Relaxed structures: PtNi3

In PtNi3, one Pt atom in 8 was replaced by Si, Mo or W. All runs used one cell of 32 atoms, in which the atoms and the lattice relaxed.

Si substituting for Pt in PtNi3 (Pm-3m), 1 in 8, spin-polarized, relaxed in r2SCAN:
{"group": "Pm-3m", "cell": {"a": 7.217}, "sites": [["Ni", "12i", 0, 0.2453, 0.2453], ["Ni", "12j", 0.2498, 0.2498, 0.5], ["Pt", "1b", 0.5, 0.5, 0.5], ["Pt", "3c", 0, 0.5, 0.5], ["Pt", "3d", 0, 0, 0.5], ["Si", "1a", 0, 0, 0]]}

Si substituting for Pt in PtNi3 (Pm-3m), 1 in 8, spin-polarized, relaxed in PBEsol:
{"group": "Pm-3m", "cell": {"a": 7.168}, "sites": [["Ni", "12i", 0, 0.2449, 0.2449], ["Ni", "12j", 0.2495, 0.2495, 0.5], ["Pt", "1b", 0.5, 0.5, 0.5], ["Pt", "3c", 0, 0.5, 0.5], ["Pt", "3d", 0, 0, 0.5], ["Si", "1a", 0, 0, 0]]}

Si substituting for Pt in PtNi3 (Pm-3m), 1 in 8, spin-polarized, relaxed in r2SCAN+rVV10:
{"group": "Pm-3m", "cell": {"a": 7.19}, "sites": [["Ni", "12i", 0, 0.2454, 0.2454], ["Ni", "12j", 0.2498, 0.2498, 0.5], ["Pt", "1b", 0.5, 0.5, 0.5], ["Pt", "3c", 0, 0.5, 0.5], ["Pt", "3d", 0, 0, 0.5], ["Si", "1a", 0, 0, 0]]}

Mo substituting for Pt in PtNi3 (Pm-3m), 1 in 8, spin-polarized, relaxed in r2SCAN:
{"group": "Pm-3m", "cell": {"a": 7.238}, "sites": [["Mo", "1a", 0, 0, 0], ["Ni", "12i", 0, 0.2474, 0.2474], ["Ni", "12j", 0.2502, 0.2502, 0.5], ["Pt", "1b", 0.5, 0.5, 0.5], ["Pt", "3c", 0, 0.5, 0.5], ["Pt", "3d", 0, 0, 0.5]]}

Mo substituting for Pt in PtNi3 (Pm-3m), 1 in 8, spin-polarized, relaxed in PBEsol:
{"group": "Pm-3m", "cell": {"a": 7.188}, "sites": [["Mo", "1a", 0, 0, 0], ["Ni", "12i", 0, 0.2468, 0.2468], ["Ni", "12j", 0.2498, 0.2498, 0.5], ["Pt", "1b", 0.5, 0.5, 0.5], ["Pt", "3c", 0, 0.5, 0.5], ["Pt", "3d", 0, 0, 0.5]]}

Mo substituting for Pt in PtNi3 (Pm-3m), 1 in 8, spin-polarized, relaxed in r2SCAN+rVV10:
{"group": "Pm-3m", "cell": {"a": 7.21}, "sites": [["Mo", "1a", 0, 0, 0], ["Ni", "12i", 0, 0.2475, 0.2475], ["Ni", "12j", 0.2502, 0.2502, 0.5], ["Pt", "1b", 0.5, 0.5, 0.5], ["Pt", "3c", 0, 0.5, 0.5], ["Pt", "3d", 0, 0, 0.5]]}

W substituting for Pt in PtNi3 (Pm-3m), 1 in 8, spin-polarized, relaxed in r2SCAN:
{"group": "Pm-3m", "cell": {"a": 7.235}, "sites": [["Ni", "12i", 0, 0.247, 0.247], ["Ni", "12j", 0.2503, 0.2503, 0.5], ["Pt", "1b", 0.5, 0.5, 0.5], ["Pt", "3c", 0, 0.5, 0.5], ["Pt", "3d", 0, 0, 0.5], ["W", "1a", 0, 0, 0]]}

W substituting for Pt in PtNi3 (Pm-3m), 1 in 8, spin-polarized, relaxed in PBEsol:
{"group": "Pm-3m", "cell": {"a": 7.19}, "sites": [["Ni", "12i", 0, 0.2467, 0.2467], ["Ni", "12j", 0.2498, 0.2498, 0.5], ["Pt", "1b", 0.5, 0.5, 0.5], ["Pt", "3c", 0, 0.5, 0.5], ["Pt", "3d", 0, 0, 0.5], ["W", "1a", 0, 0, 0]]}

W substituting for Pt in PtNi3 (Pm-3m), 1 in 8, spin-polarized, relaxed in r2SCAN+rVV10:
{"group": "Pm-3m", "cell": {"a": 7.208}, "sites": [["Ni", "12i", 0, 0.2471, 0.2471], ["Ni", "12j", 0.2503, 0.2503, 0.5], ["Pt", "1b", 0.5, 0.5, 0.5], ["Pt", "3c", 0, 0.5, 0.5], ["Pt", "3d", 0, 0, 0.5], ["W", "1a", 0, 0, 0]]}
